Relaxed structures: LiPd

Biaxial strain was applied to LiPd in the (111) plane. Positive strain is tensile. The atoms and the rest of the lattice relaxed, so that the only stress is the imposed one.

LiPd (Pm-3m), relaxed in MS-B86bl (VASP):
{"group": "Pm-3m", "cell": {"a": 2.972}, "sites": [["Li", "1a", 0, 0, 0], ["Pd", "1b", 0.5, 0.5, 0.5]]}

LiPd (Pm-3m), relaxed in TPSS (VASP):
{"group": "Pm-3m", "cell": {"a": 2.96}, "sites": [["Li", "1a", 0, 0, 0], ["Pd", "1b", 0.5, 0.5, 0.5]]}

LiPd (Pm-3m), +1% biaxial strain in the (111) plane, relaxed in r2SCAN (our DFT code):
{"group": "R-3m", "cell": {"a": 4.228, "c": 5.091}, "sites": [["Li", "3a", 0, 0, 0], ["Pd", "3b", 0, 0, 0.5]]}

LiPd (Pm-3m), +1% biaxial strain in the (111) plane, relaxed in PBEsol (Quantum ESPRESSO):
{"group": "R-3m", "cell": {"a": 4.199, "c": 5.057}, "sites": [["Li", "3a", 0, 0, 0], ["Pd", "3b", 0, 0, 0.5]]}

LiPd (Pm-3m), +1% biaxial strain in the (111) plane, relaxed in LDA (VASP):
{"group": "R-3m", "cell": {"a": 4.139, "c": 4.983}, "sites": [["Li", "3a", 0, 0, 0], ["Pd", "3b", 0, 0, 0.5]]}

LiPd (Pm-3m), +1% biaxial strain in the (111) plane, relaxed in MS-B86bl (VASP):
{"group": "R-3m", "cell": {"a": 4.245, "c": 5.098}, "sites": [["Li", "3a", 0, 0, 0], ["Pd", "3b", 0, 0, 0.5]]}

LiPd (Pm-3m), +1% biaxial strain in the (111) plane, relaxed in TPSS (VASP):
{"group": "R-3m", "cell": {"a": 4.228, "c": 5.091}, "sites": [["Li", "3a", 0, 0, 0], ["Pd", "3b", 0, 0, 0.5]]}

LiPd (Pm-3m), +1% biaxial strain in the (111) plane, relaxed in HSE06 (our DFT code):
{"group": "R-3m", "cell": {"a": 4.25, "c": 5.112}, "sites": [["Li", "3a", 0, 0, 0], ["Pd", "3b", 0, 0, 0.5]]}

LiPd (Pm-3m), +2% biaxial strain in the (111) plane, relaxed in r2SCAN (our DFT code):
{"group": "R-3m", "cell": {"a": 4.27, "c": 5.059}, "sites": [["Li", "3a", 0, 0, 0], ["Pd", "3b", 0, 0, 0.5]]}

LiPd (Pm-3m), +2% biaxial strain in the (111) plane, relaxed in PBEsol (Quantum ESPRESSO):
{"group": "R-3m", "cell": {"a": 4.241, "c": 5.026}, "sites": [["Li", "3a", 0, 0, 0], ["Pd", "3b", 0, 0, 0.5]]}

LiPd (Pm-3m), +2% biaxial strain in the (111) plane, relaxed in LDA (VASP):
{"group": "R-3m", "cell": {"a": 4.18, "c": 4.951}, "sites": [["Li", "3a", 0, 0, 0], ["Pd", "3b", 0, 0, 0.5]]}

LiPd (Pm-3m), +2% biaxial strain in the (111) plane, relaxed in MS-B86bl (VASP):
{"group": "R-3m", "cell": {"a": 4.287, "c": 5.072}, "sites": [["Li", "3a", 0, 0, 0], ["Pd", "3b", 0, 0, 0.5]]}

LiPd (Pm-3m), +2% biaxial strain in the (111) plane, relaxed in TPSS (VASP):
{"group": "R-3m", "cell": {"a": 4.27, "c": 5.06}, "sites": [["Li", "3a", 0, 0, 0], ["Pd", "3b", 0, 0, 0.5]]}

LiPd (Pm-3m), +2% biaxial strain in the (111) plane, relaxed in HSE06 (our DFT code):
{"group": "R-3m", "cell": {"a": 4.292, "c": 5.078}, "sites": [["Li", "3a", 0, 0, 0], ["Pd", "3b", 0, 0, 0.5]]}

LiPd (Pm-3m), +3% biaxial strain in the (111) plane, relaxed in r2SCAN (our DFT code):
{"group": "R-3m", "cell": {"a": 4.312, "c": 5.03}, "sites": [["Li", "3a", 0, 0, 0], ["Pd", "3b", 0, 0, 0.5]]}

LiPd (Pm-3m), +3% biaxial strain in the (111) plane, relaxed in PBEsol (Quantum ESPRESSO):
{"group": "R-3m", "cell": {"a": 4.282, "c": 4.999}, "sites": [["Li", "3a", 0, 0, 0], ["Pd", "3b", 0, 0, 0.5]]}

LiPd (Pm-3m), +3% biaxial strain in the (111) plane, relaxed in LDA (VASP):
{"group": "R-3m", "cell": {"a": 4.221, "c": 4.921}, "sites": [["Li", "3a", 0, 0, 0], ["Pd", "3b", 0, 0, 0.5]]}

LiPd (Pm-3m), +3% biaxial strain in the (111) plane, relaxed in MS-B86bl (VASP):
{"group": "R-3m", "cell": {"a": 4.329, "c": 5.049}, "sites": [["Li", "3a", 0, 0, 0], ["Pd", "3b", 0, 0, 0.5]]}

LiPd (Pm-3m), +3% biaxial strain in the (111) plane, relaxed in TPSS (VASP):
{"group": "R-3m", "cell": {"a": 4.312, "c": 5.033}, "sites": [["Li", "3a", 0, 0, 0], ["Pd", "3b", 0, 0, 0.5]]}

LiPd (Pm-3m), +3% biaxial strain in the (111) plane, relaxed in HSE06 (our DFT code):
{"group": "R-3m", "cell": {"a": 4.334, "c": 5.048}, "sites": [["Li", "3a", 0, 0, 0], ["Pd", "3b", 0, 0, 0.5]]}

LiPd (Pm-3m), +3% biaxial strain in the (111) plane, other dimensions held, relaxed in r2SCAN (our DFT code):
{"group": "R-3m", "cell": {"a": 4.312, "c": 5.127}, "sites": [["Li", "3a", 0, 0, 0], ["Pd", "3b", 0, 0, 0.5]]}

LiPd (Pm-3m), +3% biaxial strain in the (111) plane, other dimensions held, relaxed in PBEsol (Quantum ESPRESSO):
{"group": "R-3m", "cell": {"a": 4.282, "c": 5.092}, "sites": [["Li", "3a", 0, 0, 0], ["Pd", "3b", 0, 0, 0.5]]}

LiPd (Pm-3m), +3% biaxial strain in the (111) plane, other dimensions held, relaxed in LDA (VASP):
{"group": "R-3m", "cell": {"a": 4.221, "c": 5.019}, "sites": [["Li", "3a", 0, 0, 0], ["Pd", "3b", 0, 0, 0.5]]}

LiPd (Pm-3m), +3% biaxial strain in the (111) plane, other dimensions held, relaxed in MS-B86bl (VASP):
{"group": "R-3m", "cell": {"a": 4.329, "c": 5.148}, "sites": [["Li", "3a", 0, 0, 0], ["Pd", "3b", 0, 0, 0.5]]}

LiPd (Pm-3m), +3% biaxial strain in the (111) plane, other dimensions held, relaxed in TPSS (VASP):
{"group": "R-3m", "cell": {"a": 4.312, "c": 5.127}, "sites": [["Li", "3a", 0, 0, 0], ["Pd", "3b", 0, 0, 0.5]]}

LiPd (Pm-3m), +3% biaxial strain in the (111) plane, other dimensions held, relaxed in HSE06 (our DFT code):
{"group": "R-3m", "cell": {"a": 4.334, "c": 5.153}, "sites": [["Li", "3a", 0, 0, 0], ["Pd", "3b", 0, 0, 0.5]]}
